Relaxed structures: ZnS

The amount of In in ZnS was varied, by putting it in place of one Zn atom (site 1 of 2) in cells of 32 and 8 atoms. In each cell the atoms and the lattice relaxed.

In substituting for Zn (site 1 of 2) in ZnS (P63mc), 6.25% In, spin-polarized, relaxed in r2SCAN (VASP):
{"group": "P3m1", "cell": {"a": 7.664, "c": 12.657}, "sites": [["In", "1a", 0, 0, 0.239], ["S", "1a", 0, 0, 0.0304], ["S", "1b", "1/3", "2/3", 0.5665], ["S", "1c", "2/3", "1/3", 0.3128], ["S", "1c", "2/3", "1/3", 0.8154], ["S", "3d", 0.0014, 0.5007, 0.0639], ["S", "3d", 0.1684, 0.3367, 0.8094], ["S", "3d", 0.1771, 0.3543, 0.3225], ["S", "3d", 0.3349, 0.1675, 0.5645], ["Zn", "1b", "1/3", "2/3", 0.7481], ["Zn", "1c", "2/3", "1/3", 0.0013], ["Zn", "1c", "2/3", "1/3", 0.4996], ["Zn", "3d", 0.0006, 0.5003, 0.2509], ["Zn", "3d", 0.1676, 0.3351, 0.5065], ["Zn", "3d", 0.1707, 0.3414, 0.9938], ["Zn", "3d", 0.3344, 0.1672, 0.7508]]}

In substituting for Zn (site 1 of 2) in ZnS (P63mc), 25% In, relaxed in r2SCAN (VASP):
8
Lattice="1.9215 3.3281 0 1.9215 -3.3281 0 0 0 -13.5194" pbc="T T T"
Zn 0 0 -13.23
S 0 0 -10.877
Zn 1.921 -1.109 -10.126
S 1.921 -1.109 -7.77
Zn 0 0 -7.029
S 0 0 -4.673
In 1.921 1.109 -3.286
S 1.921 1.109 -0.467

In substituting for Zn (site 1 of 2) in ZnS (P63mc), 25% In, relaxed in PBE+D3 (GPAW):
8
Lattice="1.9214 3.3279 0 1.9214 -3.3279 0 0 0 -13.4384" pbc="T T T"
Zn 0 0 -13.164
S 0 0 -10.819
Zn 1.921 -1.109 -10.07
S 1.921 -1.109 -7.72
Zn 0 0 -6.979
S 0 0 -4.628
In 1.921 1.109 -3.251
S 1.921 1.109 -0.483
